Relaxed structures: Fe

Hydrostatic pressure was applied to Fe. The atoms and the lattice relaxed at each pressure.

Fe (Fm-3m), relaxed in vdW-DF2 (VASP) (doubtful):
{"group": "Fm-3m", "cell": {"a": 3.518}, "sites": [["Fe", "4a", 0, 0, 0]]}

Fe (Fm-3m), relaxed in TPSS (VASP) (doubtful):
{"group": "Fm-3m", "cell": {"a": 3.418}, "sites": [["Fe", "4a", 0, 0, 0]]}

Fe (Fm-3m), at 2.5 GPa, relaxed in r2SCAN (VASP) (doubtful):
{"group": "Fm-3m", "cell": {"a": 3.403}, "sites": [["Fe", "4a", 0, 0, 0]]}

Fe (Fm-3m), at 2.5 GPa, relaxed in PBEsol (Quantum ESPRESSO) (doubtful):
{"group": "Fm-3m", "cell": {"a": 3.396}, "sites": [["Fe", "4a", 0, 0, 0]]}

Fe (Fm-3m), at 2.5 GPa, relaxed in vdW-DF2 (VASP) (doubtful):
{"group": "Fm-3m", "cell": {"a": 3.506}, "sites": [["Fe", "4a", 0, 0, 0]]}

Fe (Fm-3m), at 2.5 GPa, relaxed in LDA (VASP) (doubtful):
{"group": "Fm-3m", "cell": {"a": 3.369}, "sites": [["Fe", "4a", 0, 0, 0]]}

Fe (Fm-3m), at 2.5 GPa, relaxed in TPSS (VASP) (doubtful):
{"group": "Fm-3m", "cell": {"a": 3.409}, "sites": [["Fe", "4a", 0, 0, 0]]}

Fe (Fm-3m), at 5 GPa, relaxed in r2SCAN (VASP) (doubtful):
{"group": "Fm-3m", "cell": {"a": 3.395}, "sites": [["Fe", "4a", 0, 0, 0]]}

Fe (Fm-3m), at 5 GPa, relaxed in PBEsol (Quantum ESPRESSO) (doubtful):
{"group": "Fm-3m", "cell": {"a": 3.387}, "sites": [["Fe", "4a", 0, 0, 0]]}

Fe (Fm-3m), at 5 GPa, relaxed in vdW-DF2 (VASP) (doubtful):
{"group": "Fm-3m", "cell": {"a": 3.495}, "sites": [["Fe", "4a", 0, 0, 0]]}

Fe (Fm-3m), at 5 GPa, relaxed in LDA (VASP) (doubtful):
{"group": "Fm-3m", "cell": {"a": 3.361}, "sites": [["Fe", "4a", 0, 0, 0]]}

Fe (Fm-3m), at 5 GPa, relaxed in TPSS (VASP) (doubtful):
{"group": "Fm-3m", "cell": {"a": 3.4}, "sites": [["Fe", "4a", 0, 0, 0]]}

Fe (Fm-3m), at 7.5 GPa, relaxed in r2SCAN (VASP) (doubtful):
{"group": "Fm-3m", "cell": {"a": 3.386}, "sites": [["Fe", "4a", 0, 0, 0]]}

Fe (Fm-3m), at 7.5 GPa, relaxed in PBEsol (Quantum ESPRESSO) (doubtful):
{"group": "Fm-3m", "cell": {"a": 3.379}, "sites": [["Fe", "4a", 0, 0, 0]]}

Fe (Fm-3m), at 7.5 GPa, relaxed in vdW-DF2 (VASP) (doubtful):
{"group": "Fm-3m", "cell": {"a": 3.484}, "sites": [["Fe", "4a", 0, 0, 0]]}

Fe (Fm-3m), at 7.5 GPa, relaxed in LDA (VASP) (doubtful):
{"group": "Fm-3m", "cell": {"a": 3.353}, "sites": [["Fe", "4a", 0, 0, 0]]}

Fe (Fm-3m), at 7.5 GPa, relaxed in TPSS (VASP) (doubtful):
{"group": "Fm-3m", "cell": {"a": 3.392}, "sites": [["Fe", "4a", 0, 0, 0]]}
